Computed properties of MgScCdZn (F-43m)

MgScCdZn was derived from MgScAgZn (F-43m) by replacing Ag by Cd.

Method
The geometry is from r2SCAN (500 eV cutoff) under symmetry constraints. Values from PBEsol follow a separate relaxation.

Computing times, on virtual CPUs of a shared AMD EPYC server
Method | k-points | One run
r2SCAN | 10×10×10 | 24 s on 1 CPU
PBEsol | 10×10×10 | 22 s on 1 CPU
r2SCAN+D3(BJ) | 10×10×10 | 14 s on 1 CPU
HSE06 | 8×8×8 | 35 s on 4 CPUs
One run is the wall time to compute the 4-atom cell from scratch, at fixed geometry with those k-points, plus any analysis of its bands, orbitals and charges, which differs between methods.

The plasma energy is the unscreened one, from the bands' slopes on the Fermi surface, which was sampled on a fine grid of its own, and not on the k-mesh. It is not the plasmon's energy, which is shifted by transitions between bands. Among metals that have been measured, Drude fits to optical data mostly come within 10% of such values for simple and noble metals. They are up to about 40% lower for transition metals and their compounds, and lower still for strongly correlated ones. The resistivity is only the part that phonons cause in a perfect, ordered crystal, by the Boltzmann equation with harmonic phonons and no thermal expansion. In tests, half of 74 compounds measured 1.1 to 2 times r2SCAN's value, or 1.2 to 2.1 times PBEsol's, in part from their defects. A quarter measured more, carbides often several times as much, and a few about a third less than was computed.

Structure
data_MgScCdZn
_symmetry_space_group_name_H-M 'F-43m'
_symmetry_Int_Tables_number 216
_cell_length_a 6.753
_cell_length_b 6.753
_cell_length_c 6.753
_cell_angle_alpha 90
_cell_angle_beta 90
_cell_angle_gamma 90
loop_
_atom_site_label
_atom_site_fract_x
_atom_site_fract_y
_atom_site_fract_z
Mg1 0 0 0.5
Sc1 0 0 0
Zn1 0.25 0.25 0.75
Cd1 0.25 0.25 0.25

Stability
At 0 K, r2SCAN finds no imaginary vibration in a supercell of 256 atoms.

Properties
Formation energy (eV/atom): r2SCAN gives −0.287, PBEsol gives −0.280
Volume per atom (Å³): r2SCAN gives 19.25, PBEsol gives 18.81
Resistivity from phonons at 300 K (mean over directions), in μΩ cm: r2SCAN gives 10.3, PBEsol gives 10.4
Drude plasma energy (mean over directions), in eV: r2SCAN gives 5.45, PBEsol gives 5.30

It has no band gap in r2SCAN. It has none in HSE06 either.